Computed properties of TaPd9In2 (I4/mmm)

TaPd9In2 was built from TaPd9Ga2 (P4/mmm) by rearranging the Ga and Ta atoms into a pattern of space group I4/mmm, then replacing Ga by In.

How was it computed?
The geometry is from r2SCAN (500 eV cutoff) under symmetry constraints. Single-point runs followed with the hybrid HSE06. Values from PBEsol and the machine-learned potential MACE-MPA-0 follow a separate relaxation.

Computing times, on virtual CPUs of a shared Intel Xeon server
Method | k-points | One run
r2SCAN | 6×6×6 | 2.1 min on 4 CPUs
PBEsol | 6×6×6 | 2.8 min on 2 CPUs
HSE06 | 6×6×6 | 4.1 min on 16 CPUs
HSE03 | 6×6×6 | 3.9 min on 16 CPUs
MACE-MPA-0 | n/a | under 1 s on 1 CPU
One run is the wall time to compute the 24-atom cell from scratch, at fixed geometry with those k-points, plus any analysis of its bands, orbitals and charges, which differs between methods.

HSE06 tends to make a metal's bands too wide and its moments too large, so a GGA is often nearer to measurement. The density of states is a broadened average over interpolated bands, and can be 20% or more from the value at the Fermi level itself.

Where are the atoms?
Tetragonal, I4/mmm (No. 139), with a = 5.623 Å, c = 23.809 Å
In 2a (0, 0, 0), 2b (0, 0, 1/2), 4e (0, 0, 0.1670)
Ta 4e (0, 0, 0.3356)
Pd 8g (0, 1/2, 0.1681), 16m (0.254, 0.254, 0.0862), 4c (0, 1/2, 0), 8f (1/4, 1/4, 1/4)

What does the calculation predict?
Method | Formation energy (eV/atom) | Volume per atom (Å³) | Bulk modulus (GPa) | Density of states within 0.4 eV of E_F (states/eV per atom)
r2SCAN | −0.516 | 15.68 | n/a | 0.36
HSE06 | n/a | n/a | n/a | 0.20
PBEsol | −0.508 | 15.37 | n/a | 0.43
MACE-MPA-0 | −0.488 | 16.22 | 159 | n/a

It has no band gap in r2SCAN. It has none in HSE06 or HSE03 either.

What is known of its stability?
At 0 K, MACE-MPA-0 finds no imaginary vibration at the zone centre.